Relaxed structures: La2C2IBr

One point defect at a time was put into a sheet of La2C2IBr: La vacancy (5-fold site); Br-on-I antisite. The perfect cell has 24 atoms. Its lattice was held, and the atoms relaxed.

A sheet of La2C2IBr, relaxed in PBEsol (VASP):
24
Lattice="8.127 0 0 -4.0635 7.4627 0 0 0 20.1238" pbc="T T F"
I 2.032 2.185 6.525
I 6.095 2.185 6.525
I 0 5.917 6.525
I 4.064 5.917 6.525
La 0 0.956 8.701
La 4.064 0.956 8.701
La -2.032 4.687 8.701
La 2.032 4.687 8.701
C 0 3.147 9.89
C 4.064 3.147 9.89
C -2.032 6.879 9.89
C 2.032 6.879 9.89
C 2.032 0.577 10.525
C 6.095 0.577 10.525
C 0 4.309 10.525
C 4.064 4.309 10.525
La 2.032 2.769 11.71
La 6.095 2.769 11.71
La 0 6.501 11.71
La 4.064 6.501 11.71
Br 0 1.559 13.598
Br 4.064 1.559 13.598
Br -2.032 5.29 13.598
Br 2.032 5.29 13.598

A neutral La vacancy (5-fold site) in a sheet of La2C2IBr, 24-atom cell, relaxed in PBEsol (VASP):
23
Lattice="8.127 0 0 -4.0635 7.4627 0 0 0 20.1238" pbc="T T F"
I 0 5.903 6.474
I 1.964 2.205 6.565
I 6.163 2.205 6.565
I 4.064 6.119 6.728
La 4.064 1.008 8.547
La -2.059 4.63 8.582
La 2.059 4.63 8.582
C 4.064 3.138 9.803
C -1.816 6.832 9.942
C 1.816 6.832 9.942
C 0 3.184 10.01
C 4.064 4.337 10.417
C 2.243 0.462 10.632
C 5.884 0.462 10.632
C 0 4.293 10.674
La 4.064 6.579 11.421
La 2.128 2.79 11.687
La 5.999 2.79 11.687
La 0 6.473 11.961
Br 0 1.545 13.45
Br -2.22 5.284 13.563
Br 2.22 5.284 13.563
Br 4.064 1.6 13.69

A neutral Br-on-I antisite in a sheet of La2C2IBr, 24-atom cell, relaxed in PBEsol (VASP):
24
Lattice="8.127 0 0 -4.0635 7.4627 0 0 0 20.1238" pbc="T T F"
I 6.095 2.189 6.509
I 0.002 5.912 6.512
I 4.061 5.912 6.512
Br 2.032 2.174 6.802
La 0.012 0.965 8.685
La 4.051 0.965 8.685
La -2.032 4.691 8.693
La 2.032 4.67 8.69
C 0.001 3.149 9.881
C 4.062 3.149 9.881
C -2.032 6.884 9.877
C 2.032 6.876 9.869
C 2.032 0.581 10.518
C 6.095 0.573 10.503
C 0 4.309 10.518
C 4.064 4.309 10.518
La 2.032 2.77 11.707
La 6.095 2.769 11.695
La -0.001 6.501 11.696
La 4.065 6.501 11.696
Br -0.004 1.558 13.588
Br 4.068 1.558 13.588
Br -2.032 5.29 13.584
Br 2.032 5.297 13.587
